Cubic EuZnGa3 from first principles

The starting structure is that of DyRuGa3 (Pm-3m), with Dy replaced by Eu, and Ru replaced by Zn.

Method
VASP relaxed the atoms and the lattice in PBE+U, with PBE PAW potentials (Zn, Ga_d, Eu), a 520 eV cutoff, Gaussian smearing of 0.1 eV, U = 6 eV on Eu f and 4×4×4 k-points along the computed cell's own vectors. The spins are collinear and spin–orbit coupling is left out, so no moment has an orbital part. An atom's moment is the part within a sphere round it, so the atoms' moments needn't add up to the cell's. In a test, a search of spin orders like the one below ended with antiparallel spins for three in four known antiferromagnets, and with parallel ones for seven in eight ferromagnets.

Computing times, on virtual CPUs of a shared Intel Xeon server
Method | k-points | Work | Runs | Total CPU time
PBE+U (VASP) | 4×4×4 | 1 cell of 15 atoms, relaxed | 5 | 15 h
A total includes any relaxation, mostly from another method's geometry, and further runs for band edges, spin states, other properties or references, whose cells and meshes can differ.

The PBE+U formation energy is against the pure elements, each relaxed by the same method, and has no fitted corrections. In a test on known compounds, such values lay typically 0.05 eV per atom from measured enthalpies, and over 0.18 in one case of ten. It doesn't show whether the crystal is stable against other compounds.

Structure
The crystal is cubic (Pm-3m). Its 15-atom cell in JSON:
{"lattice_angstrom": [[6.7668, 0.0, 0.0], [0.0, 6.7668, 0.0], [0.0, 0.0, 6.7668]], "species": ["Zn", "Zn", "Zn", "Ga", "Ga", "Ga", "Ga", "Ga", "Ga", "Ga", "Ga", "Ga", "Eu", "Eu", "Eu"], "fractional": [[0.0, 0.0, 0.5], [0.0, 0.5, 0.0], [0.5, 0.0, 0.0], [0.5, 0.5, 0.5], [0.2064, 0.2064, 0.7936], [0.2064, 0.7936, 0.2064], [0.7936, 0.2064, 0.2064], [0.7936, 0.7936, 0.7936], [0.7936, 0.7936, 0.2064], [0.7936, 0.2064, 0.7936], [0.2064, 0.7936, 0.7936], [0.2064, 0.2064, 0.2064], [0.5, 0.5, 0.0], [0.5, 0.0, 0.5], [0.0, 0.5, 0.5]]}

Spin moments in μB, in the same order of atoms:
PBE+U: 0.00 0.00 0.00 0.00 0.00 0.00 0.00 0.00 0.00 0.00 0.00 0.00 6.70 6.70 −6.70

Results
Property | Method and value
Net spin moment of the 15-atom cell | PBE+U gives 7.11 μB
Formation energy | PBE+U gives −0.291 eV/atom
Volume | PBE+U gives 20.66 Å³ per atom

In PBE+U the state given has antiparallel spins that don't cancel, and no gap or one of under 0.1 eV. Its spins started with sizes of 7 μB on Eu. The crystal was first relaxed from a start with parallel spins, and one other pattern of signs was then tried at that geometry. That lay 4 meV per atom of Eu below the first state, so it was relaxed in its turn and is the one given. The first had parallel spins, with a net moment of 21.28 μB for this cell. So small a difference leaves the true order open. The relaxation kept the symmetry of the atoms and their starting spins. Any distortions of under 0.02 Å were then averaged out.